Relaxed structures: La2CuO4

In La2CuO4, one Cu atom in 5 was replaced by V, Pd or Ir. All runs used one cell of 35 atoms, in which the atoms and the lattice relaxed.

V substituting for Cu in La2CuO4 (I4/mmm), 1 in 5, spin-polarized, relaxed in r2SCAN:
{"group": "I4/m", "cell": {"a": 9.04, "c": 12.491}, "sites": [["Cu", "8h", 0.0919, 0.301, 0.5], ["La", "4e", 0, 0, 0.3517], ["La", "16i", 0.1046, 0.3051, 0.1489], ["O", "4c", 0, 0.5, 0], ["O", "4d", 0, 0.5, 0.25], ["O", "8h", 0.0884, 0.8179, 0], ["O", "8h", 0.1119, 0.8072, 0.5], ["O", "16i", 0.0987, 0.7989, 0.2468], ["V", "2a", 0, 0, 0]]}

V substituting for Cu in La2CuO4 (I4/mmm), 1 in 5, spin-polarized, relaxed in PBEsol:
{"group": "I4/m", "cell": {"a": 8.956, "c": 12.385}, "sites": [["Cu", "8h", 0.0943, 0.3013, 0.5], ["La", "4e", 0, 0, 0.3518], ["La", "16i", 0.1045, 0.3052, 0.1487], ["O", "4c", 0, 0.5, 0], ["O", "4d", 0, 0.5, 0.25], ["O", "8h", 0.0898, 0.8168, 0], ["O", "8h", 0.1097, 0.8063, 0.5], ["O", "16i", 0.0987, 0.7988, 0.2468], ["V", "2a", 0, 0, 0]]}

Pd substituting for Cu in La2CuO4 (I4/mmm), 1 in 5, relaxed in r2SCAN:
{"group": "I4/m", "cell": {"a": 8.953, "c": 12.624}, "sites": [["Cu", "8h", 0.097, 0.2991, 0.5], ["La", "4e", 0, 0, 0.3514], ["La", "16i", 0.0996, 0.2994, 0.149], ["O", "4c", 0, 0.5, 0], ["O", "4d", 0, 0.5, 0.25], ["O", "8h", 0.0953, 0.7994, 0.5], ["O", "8h", 0.1061, 0.7932, 0], ["O", "16i", 0.1003, 0.7996, 0.2507], ["Pd", "2a", 0, 0, 0]]}

Pd substituting for Cu in La2CuO4 (I4/mmm), 1 in 5, relaxed in PBEsol:
{"group": "I4/m", "cell": {"a": 8.881, "c": 12.515}, "sites": [["Cu", "8h", 0.0971, 0.2994, 0.5], ["La", "4e", 0, 0, 0.3517], ["La", "16i", 0.0998, 0.2995, 0.1489], ["O", "4c", 0, 0.5, 0], ["O", "4d", 0, 0.5, 0.25], ["O", "8h", 0.0954, 0.8001, 0.5], ["O", "8h", 0.1097, 0.7961, 0], ["O", "16i", 0.1003, 0.7995, 0.2508], ["Pd", "2a", 0, 0, 0]]}

Ir substituting for Cu in La2CuO4 (I4/mmm), 1 in 5, spin-polarized, relaxed in r2SCAN:
{"group": "I4/m", "cell": {"a": 8.992, "c": 12.623}, "sites": [["Cu", "8h", 0.0937, 0.2989, 0.5], ["Ir", "2a", 0, 0, 0], ["La", "4e", 0, 0, 0.3517], ["La", "16i", 0.1017, 0.3021, 0.1497], ["O", "4c", 0, 0.5, 0], ["O", "4d", 0, 0.5, 0.25], ["O", "8h", 0.0979, 0.805, 0], ["O", "8h", 0.103, 0.8025, 0.5], ["O", "16i", 0.0997, 0.7987, 0.2498]]}

Ir substituting for Cu in La2CuO4 (I4/mmm), 1 in 5, spin-polarized, relaxed in PBEsol:
{"group": "I4/m", "cell": {"a": 8.909, "c": 12.515}, "sites": [["Cu", "8h", 0.0952, 0.2992, 0.5], ["Ir", "2a", 0, 0, 0], ["La", "4e", 0, 0, 0.3518], ["La", "16i", 0.1015, 0.3019, 0.1495], ["O", "4c", 0, 0.5, 0], ["O", "4d", 0, 0.5, 0.25], ["O", "8h", 0.0992, 0.8035, 0], ["O", "8h", 0.1015, 0.8016, 0.5], ["O", "16i", 0.0998, 0.7987, 0.2499]]}
